Relaxed structures: CsPbBr3

In CsPbBr3, one Br atom in 18 (4-fold site) was replaced by S, Cl or Se. All runs used one cell of 30 atoms, in which the atoms and the lattice relaxed.

CsPbBr3 (Cmcm), relaxed in r2SCAN+rVV10:
{"group": "Cmcm", "cell": {"a": 4.472, "b": 14.369, "c": 11.615}, "sites": [["Br", "4c", 0, 0.0512, 0.75], ["Br", "8f", 0, 0.3602, 0.5416], ["Cs", "4c", 0, 0.2502, 0.25], ["Pb", "4a", 0, 0, 0]]}

S substituting for Br (4-fold site) in CsPbBr3 (Cmcm), 1 in 18, relaxed in r2SCAN:
{"group": "Amm2", "cell": {"a": 11.26, "b": 13.55, "c": 15.073}, "sites": [["Br", "2a", 0, 0, 0.3062], ["Br", "4c", 0.2015, 0, 0.9651], ["Br", "4c", 0.2973, 0, 0.6965], ["Br", "4d", 0, 0.1617, 0.767], ["Br", "4e", 0.5, 0.1619, 0.8937], ["Br", "8f", 0.2068, 0.1717, 0.4672], ["Br", "8f", 0.2935, 0.1613, 0.2018], ["Cs", "2a", 0, 0, 0.5745], ["Cs", "2b", 0.5, 0, 0.083], ["Cs", "4d", 0, 0.1617, 0.0919], ["Cs", "4e", 0.5, 0.165, 0.5747], ["Pb", "4c", 0.2719, 0, 0.3382], ["Pb", "8f", 0.2495, 0.1651, 0.8317], ["S", "2b", 0.5, 0, 0.3795]]}

S substituting for Br (4-fold site) in CsPbBr3 (Cmcm), 1 in 18, relaxed in PBEsol:
{"group": "Amm2", "cell": {"a": 11.115, "b": 13.371, "c": 14.829}, "sites": [["Br", "2a", 0, 0, 0.3068], ["Br", "4c", 0.2012, 0, 0.9668], ["Br", "4c", 0.2977, 0, 0.6954], ["Br", "4d", 0, 0.1607, 0.7651], ["Br", "4e", 0.5, 0.1602, 0.8966], ["Br", "8f", 0.2065, 0.1711, 0.4679], ["Br", "8f", 0.2928, 0.1622, 0.2006], ["Cs", "2a", 0, 0, 0.5742], ["Cs", "2b", 0.5, 0, 0.0858], ["Cs", "4d", 0, 0.1622, 0.092], ["Cs", "4e", 0.5, 0.1638, 0.5726], ["Pb", "4c", 0.2701, 0, 0.3381], ["Pb", "8f", 0.2498, 0.1648, 0.8317], ["S", "2b", 0.5, 0, 0.3789]]}

S substituting for Br (4-fold site) in CsPbBr3 (Cmcm), 1 in 18, relaxed in r2SCAN+rVV10:
{"group": "Amm2", "cell": {"a": 11.287, "b": 13.412, "c": 14.58}, "sites": [["Br", "2a", 0, 0, 0.3069], ["Br", "4c", 0.2045, 0, 0.9693], ["Br", "4c", 0.2948, 0, 0.6917], ["Br", "4d", 0, 0.1617, 0.7709], ["Br", "4e", 0.5, 0.1622, 0.8896], ["Br", "8f", 0.2077, 0.1715, 0.4711], ["Br", "8f", 0.2917, 0.1615, 0.1978], ["Cs", "2a", 0, 0, 0.5742], ["Cs", "2b", 0.5, 0, 0.0843], ["Cs", "4d", 0, 0.1615, 0.0904], ["Cs", "4e", 0.5, 0.1661, 0.577], ["Pb", "4c", 0.2714, 0, 0.339], ["Pb", "8f", 0.2496, 0.1652, 0.8313], ["S", "2b", 0.5, 0, 0.3778]]}

Cl substituting for Br (4-fold site) in CsPbBr3 (Cmcm), 1 in 18, relaxed in r2SCAN:
{"group": "Amm2", "cell": {"a": 11.483, "b": 13.526, "c": 14.956}, "sites": [["Br", "2a", 0, 0, 0.2848], ["Br", "4c", 0.2051, 0, 0.9674], ["Br", "4c", 0.2946, 0, 0.6973], ["Br", "4d", 0, 0.1651, 0.774], ["Br", "4e", 0.5, 0.1663, 0.8894], ["Br", "8f", 0.2069, 0.1682, 0.4685], ["Br", "8f", 0.2965, 0.1654, 0.1994], ["Cl", "2b", 0.5, 0, 0.3933], ["Cs", "2a", 0, 0, 0.5815], ["Cs", "2b", 0.5, 0, 0.0791], ["Cs", "4d", 0, 0.1644, 0.0887], ["Cs", "4e", 0.5, 0.1647, 0.5774], ["Pb", "4c", 0.257, 0, 0.336], ["Pb", "8f", 0.2498, 0.1663, 0.8323]]}

Cl substituting for Br (4-fold site) in CsPbBr3 (Cmcm), 1 in 18, relaxed in PBEsol:
{"group": "Amm2", "cell": {"a": 11.321, "b": 13.346, "c": 14.753}, "sites": [["Br", "2a", 0, 0, 0.2827], ["Br", "4c", 0.2046, 0, 0.9685], ["Br", "4c", 0.2951, 0, 0.6965], ["Br", "4d", 0, 0.1646, 0.7715], ["Br", "4e", 0.5, 0.1658, 0.892], ["Br", "8f", 0.2059, 0.168, 0.4691], ["Br", "8f", 0.2967, 0.1657, 0.1984], ["Cl", "2b", 0.5, 0, 0.3956], ["Cs", "2a", 0, 0, 0.5815], ["Cs", "2b", 0.5, 0, 0.0797], ["Cs", "4d", 0, 0.1643, 0.089], ["Cs", "4e", 0.5, 0.1647, 0.5771], ["Pb", "4c", 0.2569, 0, 0.3359], ["Pb", "8f", 0.2497, 0.1662, 0.8324]]}

Cl substituting for Br (4-fold site) in CsPbBr3 (Cmcm), 1 in 18, relaxed in r2SCAN+rVV10:
{"group": "Amm2", "cell": {"a": 11.51, "b": 13.408, "c": 14.451}, "sites": [["Br", "2a", 0, 0, 0.2895], ["Br", "4c", 0.2073, 0, 0.9713], ["Br", "4c", 0.2925, 0, 0.6924], ["Br", "4d", 0, 0.1647, 0.7776], ["Br", "4e", 0.5, 0.1666, 0.8848], ["Br", "8f", 0.2084, 0.1692, 0.4729], ["Br", "8f", 0.2947, 0.1646, 0.1954], ["Cl", "2b", 0.5, 0, 0.3908], ["Cs", "2a", 0, 0, 0.5792], ["Cs", "2b", 0.5, 0, 0.0799], ["Cs", "4d", 0, 0.1639, 0.0873], ["Cs", "4e", 0.5, 0.1655, 0.5797], ["Pb", "4c", 0.2572, 0, 0.3368], ["Pb", "8f", 0.2497, 0.1663, 0.8319]]}

Se substituting for Br (4-fold site) in CsPbBr3 (Cmcm), 1 in 18, relaxed in r2SCAN:
{"group": "Amm2", "cell": {"a": 11.357, "b": 13.552, "c": 14.994}, "sites": [["Br", "2a", 0, 0, 0.3047], ["Br", "4c", 0.2031, 0, 0.966], ["Br", "4c", 0.296, 0, 0.6964], ["Br", "4d", 0, 0.1631, 0.7705], ["Br", "4e", 0.5, 0.1622, 0.8924], ["Br", "8f", 0.2061, 0.1707, 0.4675], ["Br", "8f", 0.2893, 0.1623, 0.1997], ["Cs", "2a", 0, 0, 0.5776], ["Cs", "2b", 0.5, 0, 0.0848], ["Cs", "4d", 0, 0.1634, 0.0894], ["Cs", "4e", 0.5, 0.167, 0.5778], ["Pb", "4c", 0.2639, 0, 0.3361], ["Pb", "8f", 0.2497, 0.1654, 0.8322], ["Se", "2b", 0.5, 0, 0.3784]]}

Se substituting for Br (4-fold site) in CsPbBr3 (Cmcm), 1 in 18, relaxed in PBEsol:
{"group": "Amm2", "cell": {"a": 11.221, "b": 13.372, "c": 14.738}, "sites": [["Br", "2a", 0, 0, 0.3048], ["Br", "4c", 0.2028, 0, 0.9679], ["Br", "4c", 0.2961, 0, 0.6952], ["Br", "4d", 0, 0.1624, 0.7689], ["Br", "4e", 0.5, 0.1609, 0.8947], ["Br", "8f", 0.206, 0.17, 0.4686], ["Br", "8f", 0.2888, 0.1632, 0.1984], ["Cs", "2a", 0, 0, 0.5776], ["Cs", "2b", 0.5, 0, 0.0872], ["Cs", "4d", 0, 0.1638, 0.0894], ["Cs", "4e", 0.5, 0.1661, 0.576], ["Pb", "4c", 0.2624, 0, 0.336], ["Pb", "8f", 0.2499, 0.1651, 0.8322], ["Se", "2b", 0.5, 0, 0.3773]]}

Se substituting for Br (4-fold site) in CsPbBr3 (Cmcm), 1 in 18, relaxed in r2SCAN+rVV10:
{"group": "Amm2", "cell": {"a": 11.378, "b": 13.415, "c": 14.51}, "sites": [["Br", "2a", 0, 0, 0.3053], ["Br", "4c", 0.2057, 0, 0.9702], ["Br", "4c", 0.2939, 0, 0.6919], ["Br", "4d", 0, 0.1634, 0.7746], ["Br", "4e", 0.5, 0.1621, 0.8886], ["Br", "8f", 0.2073, 0.17, 0.4714], ["Br", "8f", 0.2876, 0.1627, 0.1956], ["Cs", "2a", 0, 0, 0.5777], ["Cs", "2b", 0.5, 0, 0.0865], ["Cs", "4d", 0, 0.1631, 0.0877], ["Cs", "4e", 0.5, 0.1679, 0.5799], ["Pb", "4c", 0.2634, 0, 0.3366], ["Pb", "8f", 0.2499, 0.1655, 0.8319], ["Se", "2b", 0.5, 0, 0.3758]]}
